Relaxed structures: Sr2Rh4CuSb3

In Sr2Rh4CuSb3, every Rh atom was replaced by Co, Ni, Ru or Ir. Each began in the structure of Sr2Rh4CuSb3, and the atoms and the lattice relaxed within its symmetry.

Sr2Rh4CuSb3 (P-4m2), relaxed in PBEsol (GPAW):
{"group": "P-4m2", "cell": {"a": 4.345, "c": 10.867}, "sites": [["Cu", "1c", 0.5, 0.5, 0.5], ["Rh", "1a", 0, 0, 0], ["Rh", "1b", 0.5, 0.5, 0], ["Rh", "2g", 0, 0.5, 0.6275], ["Sb", "1d", 0, 0, 0.5], ["Sb", "2g", 0, 0.5, 0.8653], ["Sr", "2g", 0, 0.5, 0.2616]]}

Sr2Rh4CuSb3 (P-4m2), relaxed in SG4 (VASP):
{"group": "P-4m2", "cell": {"a": 4.326, "c": 10.885}, "sites": [["Cu", "1c", 0.5, 0.5, 0.5], ["Rh", "1a", 0, 0, 0], ["Rh", "1b", 0.5, 0.5, 0], ["Rh", "2g", 0, 0.5, 0.6278], ["Sb", "1d", 0, 0, 0.5], ["Sb", "2g", 0, 0.5, 0.8652], ["Sr", "2g", 0, 0.5, 0.2612]]}

Sr2Co4CuSb3 (P-4m2), spin-polarized, relaxed in PBEsol (GPAW):
{"group": "P-4m2", "cell": {"a": 4.306, "c": 10.068}, "sites": [["Co", "1a", 0, 0, 0], ["Co", "1b", 0.5, 0.5, 0], ["Co", "2g", 0, 0.5, 0.6199], ["Cu", "1c", 0.5, 0.5, 0.5], ["Sb", "1d", 0, 0, 0.5], ["Sb", "2g", 0, 0.5, 0.8698], ["Sr", "2g", 0, 0.5, 0.2537]]}

Sr2Ni4CuSb3 (P-4m2), relaxed in PBEsol (GPAW):
{"group": "P-4m2", "cell": {"a": 4.342, "c": 10.041}, "sites": [["Cu", "1c", 0.5, 0.5, 0.5], ["Ni", "1a", 0, 0, 0], ["Ni", "1b", 0.5, 0.5, 0], ["Ni", "2g", 0, 0.5, 0.6196], ["Sb", "1d", 0, 0, 0.5], ["Sb", "2g", 0, 0.5, 0.87], ["Sr", "2g", 0, 0.5, 0.2528]]}

Sr2Ru4CuSb3 (P-4m2), relaxed in PBEsol (GPAW):
{"group": "P-4m2", "cell": {"a": 4.425, "c": 10.481}, "sites": [["Cu", "1c", 0.5, 0.5, 0.5], ["Ru", "1a", 0, 0, 0], ["Ru", "1b", 0.5, 0.5, 0], ["Ru", "2g", 0, 0.5, 0.6211], ["Sb", "1d", 0, 0, 0.5], ["Sb", "2g", 0, 0.5, 0.8705], ["Sr", "2g", 0, 0.5, 0.2529]]}

Sr2Ir4CuSb3 (P-4m2), relaxed in PBEsol (GPAW):
{"group": "P-4m2", "cell": {"a": 4.319, "c": 10.979}, "sites": [["Cu", "1c", 0.5, 0.5, 0.5], ["Ir", "1a", 0, 0, 0], ["Ir", "1b", 0.5, 0.5, 0], ["Ir", "2g", 0, 0.5, 0.6288], ["Sb", "1d", 0, 0, 0.5], ["Sb", "2g", 0, 0.5, 0.8636], ["Sr", "2g", 0, 0.5, 0.2614]]}

Sr2Ir4CuSb3 (P-4m2), relaxed in SG4 (VASP):
{"group": "P-4m2", "cell": {"a": 4.313, "c": 10.995}, "sites": [["Cu", "1c", 0.5, 0.5, 0.5], ["Ir", "1a", 0, 0, 0], ["Ir", "1b", 0.5, 0.5, 0], ["Ir", "2g", 0, 0.5, 0.6289], ["Sb", "1d", 0, 0, 0.5], ["Sb", "2g", 0, 0.5, 0.8635], ["Sr", "2g", 0, 0.5, 0.261]]}

Sr2Co4CuSb3 (P-4m2), held on the lattice of Sr2Rh4CuSb3, spin-polarized, relaxed in r2SCAN (VASP):
{"group": "P-4m2", "cell": {"a": 4.414, "c": 10.747}, "sites": [["Co", "1a", 0, 0, 0], ["Co", "1b", 0.5, 0.5, 0], ["Co", "2g", 0, 0.5, 0.6194], ["Cu", "1c", 0.5, 0.5, 0.5], ["Sb", "1d", 0, 0, 0.5], ["Sb", "2g", 0, 0.5, 0.866], ["Sr", "2g", 0, 0.5, 0.2546]]}

Sr2Co4CuSb3 (P-4m2), held on the lattice of Sr2Rh4CuSb3, spin-polarized, relaxed in PBEsol (GPAW):
{"group": "P-4m2", "cell": {"a": 4.345, "c": 10.867}, "sites": [["Co", "1a", 0, 0, 0], ["Co", "1b", 0.5, 0.5, 0], ["Co", "2g", 0, 0.5, 0.6221], ["Cu", "1c", 0.5, 0.5, 0.5], ["Sb", "1d", 0, 0, 0.5], ["Sb", "2g", 0, 0.5, 0.874], ["Sr", "2g", 0, 0.5, 0.2566]]}
